Relaxed structures: CsRbHgSn

One point defect at a time was put into CsRbHgSn: Sn vacancy (6-fold site); Cs vacancy. The perfect cell has 32 atoms. Its lattice was held, and the atoms relaxed.

CsRbHgSn (Amm2), relaxed in PBEsol:
{"group": "Amm2", "cell": {"a": 6.999, "b": 11.564, "c": 8.375}, "sites": [["Cs", "4d", 0, 0.1678, 0.0045], ["Hg", "4c", 0.2498, 0, 0.349], ["Rb", "4e", 0.5, 0.1687, 0.6882], ["Sn", "2a", 0, 0, 0.6019], ["Sn", "2b", 0.5, 0, 0.0956]]}

A neutral Sn vacancy (6-fold site) in CsRbHgSn (Amm2), 32-atom cell, relaxed in PBEsol:
{"group": "Amm2", "cell": {"a": 11.564, "b": 13.998, "c": 16.75}, "sites": [["Cs", "4c", 0.1654, 0, 0.4986], ["Cs", "4c", 0.1672, 0, 0.0007], ["Cs", "4c", 0.3159, 0, 0.2519], ["Cs", "4c", 0.333, 0, 0.7506], ["Hg", "4d", 0, 0.1139, 0.3032], ["Hg", "4d", 0, 0.128, 0.828], ["Hg", "4e", 0.5, 0.1222, 0.0788], ["Hg", "4e", 0.5, 0.127, 0.5776], ["Rb", "8f", 0.1695, 0.236, 0.6546], ["Rb", "8f", 0.3322, 0.2495, 0.9082], ["Sn", "2a", 0, 0, 0.7029], ["Sn", "2b", 0.5, 0, 0.4518], ["Sn", "2b", 0.5, 0, 0.9504], ["Sn", "4d", 0, 0.2378, 0.4472], ["Sn", "4e", 0.5, 0.2473, 0.2051]]}

A neutral Sn vacancy (6-fold site) in CsRbHgSn (Amm2), 32-atom cell, relaxed in r2SCAN:
{"group": "Amm2", "cell": {"a": 11.758, "b": 14.289, "c": 16.939}, "sites": [["Cs", "4c", 0.1628, 0, 0.4925], ["Cs", "4c", 0.1662, 0, 0.0058], ["Cs", "4c", 0.3146, 0, 0.2499], ["Cs", "4c", 0.3333, 0, 0.7516], ["Hg", "4d", 0, 0.1256, 0.8296], ["Hg", "4d", 0, 0.1357, 0.2999], ["Hg", "4e", 0.5, 0.1235, 0.0797], ["Hg", "4e", 0.5, 0.1263, 0.5768], ["Rb", "8f", 0.1694, 0.2307, 0.6528], ["Rb", "8f", 0.3334, 0.2472, 0.909], ["Sn", "2a", 0, 0, 0.7043], ["Sn", "2b", 0.5, 0, 0.4524], ["Sn", "2b", 0.5, 0, 0.9544], ["Sn", "4d", 0, 0.2463, 0.4515], ["Sn", "4e", 0.5, 0.2492, 0.2033]]}

A neutral Cs vacancy in CsRbHgSn (Amm2), 32-atom cell, spin-polarized, relaxed in PBEsol:
31
Lattice="-6.9992 0 8.3751 -6.9992 0 -8.3751 0 -11.5636 0" pbc="T T T"
Cs -6.999 -9.597 -8.363
Cs -6.999 -1.988 -8.342
Sn -6.999 -11.294 -4.901
Cs -6.999 -7.094 -4.332
Hg -8.773 -11.483 -2.828
Hg -5.225 -11.483 -2.828
Rb -10.287 -3.85 -1.732
Rb -3.711 -3.85 -1.732
Rb -10.453 -7.792 -1.614
Rb -3.545 -7.792 -1.614
Sn -6.999 -5.78 -0.911
Sn -10.545 -0.074 -0.729
Sn -3.454 -0.074 -0.729
Cs -6.999 -9.599 -0.013
Cs -6.999 -1.959 -0.034
Hg -12.186 -5.764 1.175
Hg -8.692 -5.789 1.227
Hg -5.306 -5.789 1.227
Hg -1.812 -5.764 1.175
Rb -10.529 -9.707 2.658
Rb -3.469 -9.707 2.658
Rb -10.828 -2.12 2.717
Rb -3.17 -2.12 2.717
Sn -10.445 -5.892 3.307
Sn -3.554 -5.892 3.307
Sn -6.999 -11.545 3.372
Cs -6.999 -7.711 4.142
Cs -6.999 -3.802 4.128
Hg -8.741 -0.055 5.492
Hg -5.258 -0.055 5.492
Sn -6.999 -5.76 7.481
